Computed properties of Mn2BiBr (R3m)

This crystal was modelled from Mn2AsBr (R3m; itself made from MnSe by substitution) by replacing As by P, then replacing P by Bi.

How was it computed?
We optimised the atoms and lattice with plane-wave rev-vdW-DF2 in VASP, keeping the symmetry.

Computing times, on virtual CPUs of a shared server
Method | k-points | One run
rev-vdW-DF2 (VASP) | 13×13×13 | 2.4 min on 16 CPUs
One run is the wall time to compute the 4-atom cell from scratch, at fixed geometry with those k-points, plus any analysis of its bands, orbitals and charges, which differs between methods.

A machine-learned potential finds that this structure, once disturbed, distorts and gains at least 165 meV per atom. The density of states is a broadened average over interpolated bands, and can be 20% or more from the value at the Fermi level itself. The formation energy's elemental references include the Br2 molecule and antiferromagnetic fcc Mn. The Fermi velocity is from interpolated bands, which at times puts it 10 to 20% too low. Bulk Mn2BiBr was computed with one antiparallel order, which can lower its symmetry. At its relaxed geometry under rev-vdW-DF2, the parallel order ends about 310 meV per magnetic atom higher, and no other order was tried.

What does the calculation predict?
Property | rev-vdW-DF2
Formation energy (eV/atom) | 0.074
Spin moment per atom (μB) | 0.07
Volume per atom (Å³) | 22.48
Density of states at E_F (states/eV per atom) | 0.79
Mean Fermi velocity (10⁵ m/s) | 2.4

It has no band gap in rev-vdW-DF2, and the states at the Fermi level are mainly Mn d.

What is known of its stability?
In rev-vdW-DF2 it is unstable against its elements.

Where are the atoms?
The crystal is trigonal (R3m). Its primitive cell in extended XYZ format, in Å:
4
Lattice="1.8356 3.1793 0 -1.8356 3.1793 0 0 -2.1195 7.7034" pbc="T T T"
Mn 0 4.239 6.875
Mn 0 2.12 5.772
Bi 0 4.239 3.976
Br 0 2.12 0.709